Relaxed structures: SnSe2

In SnSe2, a fraction x of the Se atoms was replaced by Te. Every composition used one cell of 9 atoms with 6 of these sites, and the atoms and the lattice relaxed.

SnSe2 (P-3m1), relaxed in rVV10 (our DFT code):
{"group": "P-3m1", "cell": {"a": 3.935, "c": 6.039}, "sites": [["Se", "2d", "1/3", "2/3", 0.7333], ["Sn", "1a", 0, 0, 0]]}

Sn3TeSe5 (R3), relaxed in LDA (CP2K):
{"group": "R3", "cell": {"a": 6.69, "c": 17.89}, "sites": [["Se", "3a", 0, 0, 0.2476], ["Se", "3a", 0, 0, 0.5815], ["Se", "9b", 0.0018, 0.3378, 0.7552], ["Sn", "9b", 0.0072, 0.6738, 0.3346], ["Te", "3a", 0, 0, 0.9014]]}

SnTeSe (P1), relaxed in rVV10 (our DFT code):
9
Lattice="-6.384 3.6294 -0.0477 -0.0261 -7.3025 0.0101 -2.0804 3.6599 5.6747" pbc="T T T"
Sn -6.315 -3.699 -0.024
Sn -2.062 -3.703 0.029
Sn -4.45 0.046 -0.005
Se -6.415 -1.237 1.575
Se -4.235 2.415 1.575
Te -2.151 -1.18 1.844
Te -4.235 -2.469 3.868
Te -6.328 1.198 3.85
Se -2.102 1.243 4.124

SnTeSe (P1), relaxed in LDA (VASP):
9
Lattice="-6.1508 3.4934 -0.0376 -0.0196 -7.0189 0.0277 -2.022 3.5055 5.5254" pbc="T T T"
Sn -1.989 -3.552 0.048
Sn -6.084 -3.543 -0.001
Sn -4.27 0.039 0.007
Se -6.178 -1.2 1.578
Se -4.079 2.329 1.555
Te -2.071 -1.115 1.793
Te -4.11 -2.393 3.79
Te -6.092 1.142 3.754
Se -2.046 1.181 4.002

SnTeSe (P1), relaxed in vdW-DF3-opt2 (Quantum ESPRESSO):
9
Lattice="-6.2505 3.5535 -0.0465 -0.0276 -7.1532 0.0219 -2.0421 3.5753 5.6103" pbc="T T T"
Sn -6.19 -3.619 -0.016
Sn -2.025 -3.622 0.039
Sn -4.345 0.035 0
Se -6.282 -1.222 1.574
Se -4.148 2.368 1.564
Te -2.104 -1.15 1.821
Te -4.164 -2.431 3.84
Te -6.194 1.164 3.81
Se -2.065 1.204 4.076

Sn3Te5Se (R3), relaxed in LDA (CP2K):
{"group": "R3", "cell": {"a": 7.322, "c": 16.743}, "sites": [["Se", "3a", 0, 0, 0.4261], ["Sn", "9b", 0.017, 0.3452, 0.0017], ["Te", "3a", 0, 0, 0.1045], ["Te", "3a", 0, 0, 0.7704], ["Te", "9b", 0.0026, 0.6746, 0.5647]]}

SnTe2 (P-3m1), relaxed in r2SCAN+rVV10 (our DFT code):
{"group": "P-3m1", "cell": {"a": 4.287, "c": 5.793}, "sites": [["Sn", "1a", 0, 0, 0], ["Te", "2d", "1/3", "2/3", 0.2996]]}
